Relaxed structures: Cs2PtCl6

Biaxial strain was applied to Cs2PtCl6 in the (001) plane. Positive strain is tensile. The atoms and the rest of the lattice relaxed, so that the only stress is the imposed one.

Cs2PtCl6 (Fm-3m), -1.5% biaxial strain in the (001) plane, relaxed in PBEsol (VASP):
{"group": "I4/mmm", "cell": {"a": 7.101, "c": 10.323}, "sites": [["Cl", "4e", 0, 0, 0.2249], ["Cl", "8h", 0.2312, 0.2312, 0], ["Cs", "4d", 0, 0.5, 0.25], ["Pt", "2a", 0, 0, 0]]}

Cs2PtCl6 (Fm-3m), -0.75% biaxial strain in the (001) plane, relaxed in PBEsol (VASP):
{"group": "I4/mmm", "cell": {"a": 7.155, "c": 10.26}, "sites": [["Cl", "4e", 0, 0, 0.2263], ["Cl", "8h", 0.2295, 0.2295, 0], ["Cs", "4d", 0, 0.5, 0.25], ["Pt", "2a", 0, 0, 0]]}

Cs2PtCl6 (Fm-3m), +0.75% biaxial strain in the (001) plane, relaxed in PBEsol (VASP):
{"group": "I4/mmm", "cell": {"a": 7.264, "c": 10.13}, "sites": [["Cl", "4e", 0, 0, 0.2293], ["Cl", "8h", 0.2261, 0.2261, 0], ["Cs", "4d", 0, 0.5, 0.25], ["Pt", "2a", 0, 0, 0]]}

Cs2PtCl6 (Fm-3m), +1.5% biaxial strain in the (001) plane, relaxed in PBEsol (VASP):
{"group": "I4/mmm", "cell": {"a": 7.318, "c": 10.064}, "sites": [["Cl", "4e", 0, 0, 0.2308], ["Cl", "8h", 0.2245, 0.2245, 0], ["Cs", "4d", 0, 0.5, 0.25], ["Pt", "2a", 0, 0, 0]]}

Cs2PtCl6 (Fm-3m), +1.5% biaxial strain in the (001) plane, other dimensions held, relaxed in PBEsol (VASP):
{"group": "I4/mmm", "cell": {"a": 7.318, "c": 10.196}, "sites": [["Cl", "4e", 0, 0, 0.2279], ["Cl", "8h", 0.2245, 0.2245, 0], ["Cs", "4d", 0, 0.5, 0.25], ["Pt", "2a", 0, 0, 0]]}
